Relaxed structures: LiTaF6

In LiTaF6, one Li atom in 4 was replaced by Zn or Pb. All runs used one cell of 32 atoms, in which the atoms and the lattice relaxed.

LiTaF6 (R-3), relaxed in r2SCAN (VASP):
{"group": "R-3", "cell": {"a": 5.125, "c": 13.613}, "sites": [["F", "18f", 0.0068, 0.616, 0.2479], ["Li", "3a", 0, 0, 0], ["Ta", "3b", 0, 0, 0.5]]}

LiTaF6 (R-3), relaxed in PBEsol (VASP):
{"group": "R-3", "cell": {"a": 5.495, "c": 13.597}, "sites": [["F", "18f", 0.009, 0.4627, 0.2478], ["Li", "3a", 0, 0, 0], ["Ta", "3b", 0, 0, 0.5]]}

LiTaF6 (R-3), relaxed in SOGGA (VASP):
{"group": "R-3", "cell": {"a": 5.431, "c": 13.585}, "sites": [["F", "18f", 0.0096, 0.5663, 0.2478], ["Li", "3a", 0, 0, 0], ["Ta", "3b", 0, 0, 0.5]]}

Zn substituting for Li in LiTaF6 (R-3), 1 in 4, spin-polarized, relaxed in r2SCAN (VASP):
{"group": "R-3", "cell": {"a": 10.22, "c": 13.803}, "sites": [["F", "18f", 0.0026, 0.811, 0.7542], ["F", "18f", 0.009, 0.3132, 0.7475], ["F", "18f", 0.0167, 0.1669, 0.9136], ["F", "18f", 0.0282, 0.8636, 0.4199], ["Li", "9e", 0, 0.5, 0], ["Ta", "3b", 0, 0, 0.5], ["Ta", "9d", 0, 0.5, 0.5], ["Zn", "3a", 0, 0, 0]]}

Zn substituting for Li in LiTaF6 (R-3), 1 in 4, spin-polarized, relaxed in PBEsol (VASP):
{"group": "R-3", "cell": {"a": 10.622, "c": 13.765}, "sites": [["F", "18f", 0.0017, 0.7971, 0.7563], ["F", "18f", 0.0123, 0.3006, 0.7457], ["F", "18f", 0.0298, 0.1682, 0.9136], ["F", "18f", 0.0454, 0.8811, 0.4199], ["Li", "9e", 0, 0.5, 0], ["Ta", "3b", 0, 0, 0.5], ["Ta", "9d", 0, 0.5, 0.5], ["Zn", "3a", 0, 0, 0]]}

Zn substituting for Li in LiTaF6 (R-3), 1 in 4, spin-polarized, relaxed in SOGGA (VASP):
{"group": "R-3", "cell": {"a": 10.613, "c": 13.771}, "sites": [["F", "18f", 0.0019, 0.7975, 0.7563], ["F", "18f", 0.0123, 0.3009, 0.7459], ["F", "18f", 0.0298, 0.1683, 0.9136], ["F", "18f", 0.0445, 0.8805, 0.42], ["Li", "9e", 0, 0.5, 0], ["Ta", "3b", 0, 0, 0.5], ["Ta", "9d", 0, 0.5, 0.5], ["Zn", "3a", 0, 0, 0]]}

Pb substituting for Li in LiTaF6 (R-3), 1 in 4, spin-polarized, relaxed in r2SCAN (VASP):
{"group": "R-3", "cell": {"a": 10.356, "c": 14.548}, "sites": [["F", "18f", 0.0025, 0.7999, 0.7553], ["F", "18f", 0.0058, 0.6306, 0.5972], ["F", "18f", 0.0102, 0.8326, 0.112], ["F", "18f", 0.0576, 0.8872, 0.4233], ["Li", "9e", 0, 0.5, 0], ["Pb", "3a", 0, 0, 0], ["Ta", "3b", 0, 0, 0.5], ["Ta", "9d", 0, 0.5, 0.5]]}

Pb substituting for Li in LiTaF6 (R-3), 1 in 4, spin-polarized, relaxed in PBEsol (VASP):
{"group": "R-3", "cell": {"a": 10.705, "c": 14.478}, "sites": [["F", "18f", 0.0007, 0.2113, 0.2396], ["F", "18f", 0.001, 0.1682, 0.8896], ["F", "18f", 0.0079, 0.3832, 0.4009], ["F", "18f", 0.0707, 0.9034, 0.4229], ["Li", "9e", 0, 0.5, 0], ["Pb", "3a", 0, 0, 0], ["Ta", "3b", 0, 0, 0.5], ["Ta", "9d", 0, 0.5, 0.5]]}

Pb substituting for Li in LiTaF6 (R-3), 1 in 4, spin-polarized, relaxed in SOGGA (VASP):
{"group": "R-3", "cell": {"a": 10.694, "c": 14.479}, "sites": [["F", "18f", 0.0001, 0.2111, 0.24], ["F", "18f", 0.001, 0.1677, 0.8891], ["F", "18f", 0.0067, 0.3823, 0.4011], ["F", "18f", 0.0695, 0.9023, 0.4229], ["Li", "9e", 0, 0.5, 0], ["Pb", "3a", 0, 0, 0], ["Ta", "3b", 0, 0, 0.5], ["Ta", "9d", 0, 0.5, 0.5]]}
